Relaxed structures: Ga2Al3PAs4

Films of Ga2Al3PAs4 with (11-20) faces were cut to different thicknesses. Each has the bulk's composition, and bare surfaces. Indices refer to the conventional cell of the ordered crystal (R3m). The in-plane lattice was held at the bulk's, and all atoms relaxed.

Ga2Al3PAs4 (R3m), relaxed in HSE06:
{"group": "R3m", "cell": {"a": 3.989, "c": 48.831}, "sites": [["Al", "3a", 0, 0, 0.2015], ["Al", "3a", 0, 0, 0.3999], ["Al", "3a", 0, 0, 0.8007], ["As", "3a", 0, 0, 0.0497], ["As", "3a", 0, 0, 0.4503], ["As", "3a", 0, 0, 0.6489], ["As", "3a", 0, 0, 0.8511], ["Ga", "3a", 0, 0, 0.5986], ["Ga", "3a", 0, 0, 0.9993], ["P", "3a", 0, 0, 0.25]]}

Ga2Al3PAs4 (R3m), relaxed in PBEsol:
{"group": "R3m", "cell": {"a": 3.979, "c": 48.707}, "sites": [["Al", "3a", 0, 0, 0.2016], ["Al", "3a", 0, 0, 0.3998], ["Al", "3a", 0, 0, 0.8008], ["As", "3a", 0, 0, 0.0495], ["As", "3a", 0, 0, 0.4503], ["As", "3a", 0, 0, 0.6489], ["As", "3a", 0, 0, 0.8512], ["Ga", "3a", 0, 0, 0.5986], ["Ga", "3a", 0, 0, 0.9992], ["P", "3a", 0, 0, 0.2502]]}

Ga2Al3PAs4 (R3m), relaxed in r2SCAN+rVV10:
{"group": "R3m", "cell": {"a": 3.972, "c": 48.63}, "sites": [["Al", "3a", 0, 0, 0.2015], ["Al", "3a", 0, 0, 0.3998], ["Al", "3a", 0, 0, 0.8007], ["As", "3a", 0, 0, 0.0495], ["As", "3a", 0, 0, 0.4502], ["As", "3a", 0, 0, 0.649], ["As", "3a", 0, 0, 0.8511], ["Ga", "3a", 0, 0, 0.5987], ["Ga", "3a", 0, 0, 0.9992], ["P", "3a", 0, 0, 0.2502]]}

The (11-20) surface of Ga2Al3PAs4 (R3m), 4.0 Å film, relaxed in HSE06:
20
Lattice="16.439 0 0 -0.9678 6.8403 0 0 0 14.9893" pbc="T T F"
As 10.784 0.162 6.246
As 13.673 2.966 6.241
As 6.923 4.208 6.25
As 0.155 5.72 6.247
P 4.039 1.528 6.433
Al 12.885 0.887 7.231
Ga 15.809 3.624 7.201
Al 9.024 4.926 7.237
Ga 2.298 6.317 7.224
Al 6.119 2.153 7.267
Al 5.635 5.573 7.723
Ga 16.293 0.204 7.788
Al 9.507 1.506 7.752
Ga 2.782 2.897 7.765
Al 12.401 4.308 7.758
P 3.555 4.948 8.557
As 7.407 0.787 8.739
As 0.639 2.3 8.743
As 10.3 3.583 8.743
As 13.189 6.386 8.748

The (11-20) surface of Ga2Al3PAs4 (R3m), 4.0 Å film, relaxed in PBEsol:
20
Lattice="16.3973 0 0 -0.9653 6.8231 0 0 0 14.9893" pbc="T T F"
As 10.764 0.155 6.227
As 13.641 2.971 6.224
As 6.918 4.178 6.231
As 0.155 5.707 6.246
P 4.031 1.509 6.43
Ga 15.761 3.624 7.212
Ga 2.286 6.296 7.241
Al 12.843 0.908 7.25
Al 6.104 2.143 7.292
Al 8.997 4.919 7.26
Al 9.48 1.508 7.729
Ga 2.769 2.884 7.748
Al 12.36 4.319 7.739
Al 5.621 5.555 7.697
Ga 16.244 0.213 7.777
P 3.549 4.921 8.559
As 0.637 2.295 8.743
As 7.401 0.767 8.758
As 10.282 3.567 8.763
As 13.159 6.382 8.765

The (11-20) surface of Ga2Al3PAs4 (R3m), 4.0 Å film, relaxed in r2SCAN:
20
Lattice="16.4154 -0.0001 0 -0.9664 6.8308 0 0 0 14.9893" pbc="T T F"
As 13.661 2.962 6.247
As 10.77 0.165 6.254
As 6.911 4.204 6.256
As 0.154 5.71 6.255
P 4.025 1.523 6.441
Al 12.874 0.884 7.226
Ga 15.789 3.618 7.2
Al 9.012 4.919 7.231
Ga 2.288 6.308 7.227
Al 6.106 2.152 7.266
Al 5.623 5.567 7.724
Ga 16.273 0.203 7.789
Al 9.496 1.504 7.759
Ga 2.771 2.892 7.763
Al 12.391 4.3 7.763
P 3.542 4.938 8.548
As 7.394 0.788 8.734
As 0.637 2.295 8.734
As 10.287 3.581 8.736
As 13.178 6.378 8.743

The (11-20) surface of Ga2Al3PAs4 (R3m), 6.0 Å film, relaxed in HSE06:
30
Lattice="16.439 0 0 -0.9678 6.8403 0 0 0 16.9786" pbc="T T F"
As 0.044 5.849 6.246
As 10.614 0.348 6.262
As 13.53 3.101 6.258
As 6.702 4.448 6.263
P 3.879 1.689 6.384
Ga 15.837 3.583 6.846
Al 12.908 0.838 6.867
Al 6.089 2.19 6.876
Al 8.997 4.936 6.865
Ga 2.337 6.322 6.902
As 7.362 0.862 8.489
Al 9.826 1.168 8.489
As 0.658 2.267 8.489
Ga 3.118 2.606 8.489
As 10.268 3.61 8.489
Al 12.737 3.911 8.489
P 3.521 4.995 8.489
Al 5.9 5.272 8.489
As 13.209 6.349 8.489
Ga -0.756 6.667 8.489
Al 12.908 0.838 10.111
Al 6.089 2.19 10.102
Ga 15.837 3.583 10.133
Al 8.997 4.936 10.114
Ga 2.337 6.322 10.076
P 3.879 1.689 10.595
As 10.614 0.348 10.717
As 13.53 3.101 10.72
As 6.702 4.448 10.716
As 0.044 5.849 10.733

The (11-20) surface of Ga2Al3PAs4 (R3m), 6.0 Å film, relaxed in PBEsol:
30
Lattice="16.3973 0 0 -0.9653 6.8231 0 0 0 16.9786" pbc="T T F"
As 13.498 3.102 6.247
As 0.041 5.838 6.244
As 10.584 0.356 6.25
As 6.671 4.448 6.251
P 3.85 1.688 6.379
Al 12.877 0.842 6.884
Al 6.063 2.191 6.893
Ga 15.796 3.577 6.863
Al 8.966 4.928 6.881
Ga 2.325 6.308 6.92
As 7.35 0.852 8.489
Al 9.817 1.148 8.489
As 0.665 2.253 8.489
Ga 3.12 2.591 8.489
As 10.253 3.592 8.489
Al 12.724 3.883 8.489
P 3.513 4.974 8.489
Al 5.893 5.244 8.489
As 13.193 6.322 8.489
Ga -0.733 6.636 8.489
Al 12.877 0.842 10.094
Al 6.063 2.191 10.086
Ga 15.796 3.577 10.115
Al 8.966 4.928 10.098
Ga 2.325 6.308 10.059
P 3.85 1.688 10.6
As 10.584 0.356 10.729
As 13.498 3.102 10.732
As 6.671 4.448 10.728
As 0.041 5.838 10.735

The (11-20) surface of Ga2Al3PAs4 (R3m), 6.0 Å film, relaxed in r2SCAN:
30
Lattice="16.4154 -0.0001 0 -0.9664 6.8308 0 0 0 16.9786" pbc="T T F"
As 10.604 0.347 6.265
As 13.519 3.099 6.261
As 6.693 4.44 6.265
As 0.044 5.839 6.251
P 3.865 1.681 6.387
Ga 15.816 3.579 6.849
Al 12.896 0.838 6.86
Al 6.078 2.185 6.87
Al 8.986 4.927 6.857
Ga 2.328 6.311 6.906
As 7.347 0.865 8.489
Al 9.809 1.17 8.489
As 0.655 2.264 8.489
Ga 3.108 2.6 8.489
As 10.254 3.609 8.489
Al 12.721 3.911 8.489
P 3.51 4.985 8.489
Al 5.888 5.268 8.489
As 13.192 6.345 8.489
Ga -0.753 6.659 8.489
Al 12.896 0.838 10.119
Al 6.078 2.185 10.109
Ga 15.816 3.579 10.13
Al 8.986 4.927 10.122
Ga 2.328 6.311 10.073
P 3.865 1.681 10.592
As 10.604 0.347 10.713
As 13.519 3.099 10.718
As 6.693 4.44 10.713
As 0.044 5.839 10.727

The (11-20) surface of Ga2Al3PAs4 (R3m), 8.0 Å film, relaxed in HSE06:
40
Lattice="16.439 0 0 -0.9678 6.8403 0 0 0 18.9679" pbc="T T F"
As 10.6 0.353 6.226
As 13.543 3.101 6.218
As 6.705 4.438 6.222
As 0.048 5.852 6.219
P 3.869 1.688 6.416
Ga 15.806 3.632 6.941
Al 12.85 0.896 6.96
Al 6.051 2.237 6.993
Al 8.951 4.985 6.962
Ga 2.289 6.352 7.026
Al 12.682 3.989 8.344
Al 5.845 5.336 8.345
Ga -0.846 6.747 8.347
Al 9.758 1.241 8.357
Ga 3.053 2.665 8.417
As 0.61 2.316 8.549
As 10.237 3.657 8.529
P 3.489 5.032 8.544
As 13.149 6.404 8.535
As 7.319 0.901 8.553
As 10.721 0.237 10.439
P 3.973 1.612 10.424
As 13.633 2.984 10.433
As 6.835 4.321 10.415
As 0.127 5.736 10.418
Al 13.166 0.569 10.623
Al 6.329 1.916 10.623
Ga -0.362 3.327 10.621
Al 9.274 4.661 10.611
Ga 2.569 6.085 10.551
Ga 2.773 2.932 11.942
Ga 16.29 0.212 12.027
Al 9.435 1.565 12.006
Al 12.366 4.316 12.008
Al 5.567 5.657 11.975
P 3.385 5.109 12.552
As 7.189 1.018 12.746
As 0.532 2.431 12.749
As 10.117 3.773 12.742
As 13.059 6.521 12.75

The (11-20) surface of Ga2Al3PAs4 (R3m), 8.0 Å film, relaxed in PBEsol:
40
Lattice="16.3973 0 0 -0.9653 6.8231 0 0 0 18.9679" pbc="T T F"
As 10.568 0.358 6.213
As 13.515 3.1 6.204
As 6.681 4.43 6.206
As 0.043 5.841 6.223
P 3.843 1.686 6.424
Al 12.81 0.905 6.986
Al 6.025 2.24 7.025
Ga 15.762 3.631 6.964
Al 8.918 4.982 6.988
Ga 2.272 6.34 7.053
Al 12.666 3.972 8.34
Al 5.834 5.312 8.338
Al 9.744 1.229 8.355
Ga 3.047 2.655 8.429
Ga -0.836 6.726 8.352
As 10.223 3.642 8.535
P 3.48 5.013 8.549
As 13.126 6.384 8.542
As 7.306 0.89 8.566
As 0.612 2.307 8.556
As 10.705 0.23 10.433
P 3.962 1.602 10.419
As 13.609 2.972 10.426
As 6.824 4.302 10.402
As 0.13 5.718 10.412
Ga 2.564 6.067 10.539
Al 13.149 0.56 10.628
Al 6.316 1.901 10.63
Ga -0.353 3.315 10.616
Al 9.261 4.64 10.613
Ga 2.755 2.928 11.915
Al 5.542 5.652 11.943
Ga 16.245 0.219 12.004
Al 9.4 1.57 11.98
Al 12.327 4.317 11.982
P 3.361 5.098 12.544
As 0.526 2.43 12.745
As 7.164 1.018 12.762
As 10.085 3.77 12.755
As 13.032 6.511 12.764

The (11-20) surface of Ga2Al3PAs4 (R3m), 8.0 Å film, relaxed in r2SCAN:
40
Lattice="16.4154 -0.0001 0 -0.9664 6.8308 0 0 0 18.9679" pbc="T T F"
As 10.589 0.354 6.232
As 13.531 3.101 6.224
As 6.694 4.432 6.227
As 0.045 5.843 6.232
P 3.854 1.682 6.425
Al 12.841 0.893 6.945
Ga 15.786 3.627 6.942
Al 8.943 4.974 6.945
Al 6.04 2.23 6.982
Ga 2.28 6.341 7.029
Al 12.667 3.987 8.348
Al 5.836 5.33 8.349
Al 9.745 1.241 8.36
Ga 3.044 2.659 8.423
Ga -0.844 6.738 8.356
As 7.306 0.902 8.546
As 0.608 2.312 8.546
As 10.223 3.655 8.522
P 3.48 5.023 8.54
As 13.132 6.399 8.529
As 10.706 0.24 10.446
P 3.963 1.607 10.428
As 13.615 2.984 10.439
As 6.823 4.318 10.422
As 0.125 5.727 10.422
Ga 2.561 6.075 10.545
Al 13.15 0.571 10.62
Al 6.319 1.914 10.619
Ga -0.361 3.323 10.612
Al 9.262 4.657 10.608
Ga 2.764 2.925 11.939
Ga 16.27 0.212 12.026
Al 9.427 1.559 12.023
Al 12.358 4.308 12.023
Al 5.557 5.645 11.986
P 3.37 5.098 12.543
As 7.177 1.016 12.741
As 0.528 2.428 12.736
As 10.106 3.769 12.736
As 13.048 6.516 12.744

The (11-20) surface of Ga2Al3PAs4 (R3m), 8.0 Å film, relaxed in r2SCAN+rVV10:
40
Lattice="16.3716 0 0 -0.9638 6.8123 0 0 0 18.9679" pbc="T T F"
As 10.56 0.356 6.229
As 13.496 3.095 6.222
As 6.673 4.422 6.224
As 0.042 5.829 6.233
P 3.838 1.679 6.424
Al 12.809 0.89 6.946
Ga 15.746 3.617 6.948
Al 8.92 4.961 6.946
Al 6.023 2.223 6.982
Ga 2.272 6.323 7.034
Al 12.636 3.975 8.347
Al 5.821 5.314 8.348
Al 9.72 1.237 8.359
Ga 3.036 2.65 8.426
Ga -0.84 6.718 8.357
As 7.287 0.9 8.55
As 10.197 3.646 8.525
P 3.469 5.008 8.544
As 13.099 6.382 8.533
As 0.607 2.304 8.55
As 10.678 0.24 10.443
P 3.951 1.602 10.424
As 13.581 2.976 10.435
As 6.805 4.306 10.418
As 0.125 5.71 10.418
Ga 2.554 6.056 10.542
Al 13.118 0.569 10.621
Al 6.303 1.908 10.62
Ga -0.358 3.311 10.611
Al 9.239 4.643 10.609
Ga 2.754 2.917 11.934
Ga 16.228 0.211 12.02
Al 9.402 1.554 12.022
Al 12.327 4.296 12.022
Al 5.541 5.629 11.986
P 3.356 5.086 12.544
As 7.155 1.016 12.744
As 0.524 2.423 12.735
As 10.078 3.762 12.739
As 13.015 6.502 12.746
